Relaxed structures: Pb2TiSnO6

A uniaxial stress strained Pb2TiSnO6 along [100]. Positive strain is tensile. Indices refer to the conventional cell of the ordered crystal (Pmm2). On the tetragonal axes of the simpler crystal in which Ti and Sn aren't told apart, [100] is of the type <100>. The atoms and the rest of the lattice relaxed, so that the only stress is the imposed one.

Pb2TiSnO6 (Pmm2), unstable to distortion according to a learned potential, relaxed in PBE:
{"group": "Pmm2", "cell": {"a": 4.023, "b": 7.982, "c": 4.311}, "sites": [["O", "1a", 0, 0, 0.5066], ["O", "1b", 0, 0.5, 0.5146], ["O", "1c", 0.5, 0, 0.0115], ["O", "1d", 0.5, 0.5, 0.9668], ["O", "2h", 0.5, 0.2417, 0.5086], ["Pb", "2g", 0, 0.2448, 0.8745], ["Sn", "1d", 0.5, 0.5, 0.4363], ["Ti", "1c", 0.5, 0, 0.4177]]}

Pb2TiSnO6 (Pmm2), -0.5% uniaxial strain along [100], relaxed in PBE:
{"group": "Pmm2", "cell": {"a": 4.003, "b": 7.962, "c": 4.366}, "sites": [["O", "1a", 0, 0, 0.508], ["O", "1b", 0, 0.5, 0.5179], ["O", "1c", 0.5, 0, 0.0155], ["O", "1d", 0.5, 0.5, 0.9684], ["O", "2h", 0.5, 0.2421, 0.5101], ["Pb", "2g", 0, 0.2453, 0.8717], ["Sn", "1d", 0.5, 0.5, 0.4303], ["Ti", "1c", 0.5, 0, 0.4158]]}

Pb2TiSnO6 (Pmm2), -0.5% uniaxial strain along [100], relaxed in r2SCAN:
{"group": "Pmm2", "cell": {"a": 3.985, "b": 7.96, "c": 4.168}, "sites": [["O", "1a", 0, 0, 0.5054], ["O", "1b", 0, 0.5, 0.5059], ["O", "1c", 0.5, 0, 0.0004], ["O", "1d", 0.5, 0.5, 0.9641], ["O", "2h", 0.5, 0.2418, 0.504], ["Pb", "2g", 0, 0.244, 0.8833], ["Sn", "1d", 0.5, 0.5, 0.446], ["Ti", "1c", 0.5, 0, 0.4231]]}

Pb2TiSnO6 (Pmm2), +0.5% uniaxial strain along [100], relaxed in PBE:
{"group": "Pmm2", "cell": {"a": 4.043, "b": 7.986, "c": 4.282}, "sites": [["O", "1a", 0, 0, 0.5056], ["O", "1b", 0, 0.5, 0.5123], ["O", "1c", 0.5, 0, 0.0094], ["O", "1d", 0.5, 0.5, 0.9663], ["O", "2h", 0.5, 0.2415, 0.5081], ["Pb", "2g", 0, 0.2445, 0.8757], ["Sn", "1d", 0.5, 0.5, 0.4396], ["Ti", "1c", 0.5, 0, 0.4188]]}

Pb2TiSnO6 (Pmm2), +0.5% uniaxial strain along [100], relaxed in r2SCAN:
{"group": "Pmm2", "cell": {"a": 4.025, "b": 7.945, "c": 4.147}, "sites": [["O", "1a", 0, 0, 0.5037], ["O", "1b", 0, 0.5, 0.504], ["O", "1c", 0.5, 0, 0.9992], ["O", "1d", 0.5, 0.5, 0.9646], ["O", "2h", 0.5, 0.2416, 0.5046], ["Pb", "2g", 0, 0.2438, 0.8831], ["Sn", "1d", 0.5, 0.5, 0.4487], ["Ti", "1c", 0.5, 0, 0.4239]]}

Pb2TiSnO6 (Pmm2), +1% uniaxial strain along [100], relaxed in PBE:
{"group": "Pmm2", "cell": {"a": 4.064, "b": 7.985, "c": 4.261}, "sites": [["O", "1a", 0, 0, 0.5047], ["O", "1b", 0, 0.5, 0.5106], ["O", "1c", 0.5, 0, 0.008], ["O", "1d", 0.5, 0.5, 0.966], ["O", "2h", 0.5, 0.2413, 0.508], ["Pb", "2g", 0, 0.2442, 0.8763], ["Sn", "1d", 0.5, 0.5, 0.442], ["Ti", "1c", 0.5, 0, 0.4196]]}

Pb2TiSnO6 (Pmm2), +1% uniaxial strain along [100], relaxed in r2SCAN:
{"group": "Pmm2", "cell": {"a": 4.045, "b": 7.937, "c": 4.138}, "sites": [["O", "1a", 0, 0, 0.503], ["O", "1b", 0, 0.5, 0.5033], ["O", "1c", 0.5, 0, 0.9987], ["O", "1d", 0.5, 0.5, 0.9648], ["O", "2h", 0.5, 0.2416, 0.5049], ["Pb", "2g", 0, 0.2437, 0.883], ["Sn", "1d", 0.5, 0.5, 0.4498], ["Ti", "1c", 0.5, 0, 0.4243]]}

Pb2TiSnO6 (Pmm2), +1% uniaxial strain along [100], other dimensions held, relaxed in PBE:
{"group": "Pmm2", "cell": {"a": 4.064, "b": 7.982, "c": 4.311}, "sites": [["O", "1a", 0, 0, 0.5063], ["O", "1b", 0, 0.5, 0.5128], ["O", "1c", 0.5, 0, 0.0127], ["O", "1d", 0.5, 0.5, 0.9674], ["O", "2h", 0.5, 0.2416, 0.5099], ["Pb", "2g", 0, 0.2448, 0.8723], ["Sn", "1d", 0.5, 0.5, 0.4378], ["Ti", "1c", 0.5, 0, 0.4182]]}

Pb2TiSnO6 (Pmm2), +1% uniaxial strain along [100], other dimensions held, relaxed in r2SCAN:
{"group": "Pmm2", "cell": {"a": 4.045, "b": 7.952, "c": 4.157}, "sites": [["O", "1a", 0, 0, 0.5041], ["O", "1b", 0, 0.5, 0.5043], ["O", "1c", 0.5, 0, 0.0008], ["O", "1d", 0.5, 0.5, 0.9651], ["O", "2h", 0.5, 0.2417, 0.5055], ["Pb", "2g", 0, 0.2439, 0.8809], ["Sn", "1d", 0.5, 0.5, 0.4488], ["Ti", "1c", 0.5, 0, 0.4237]]}
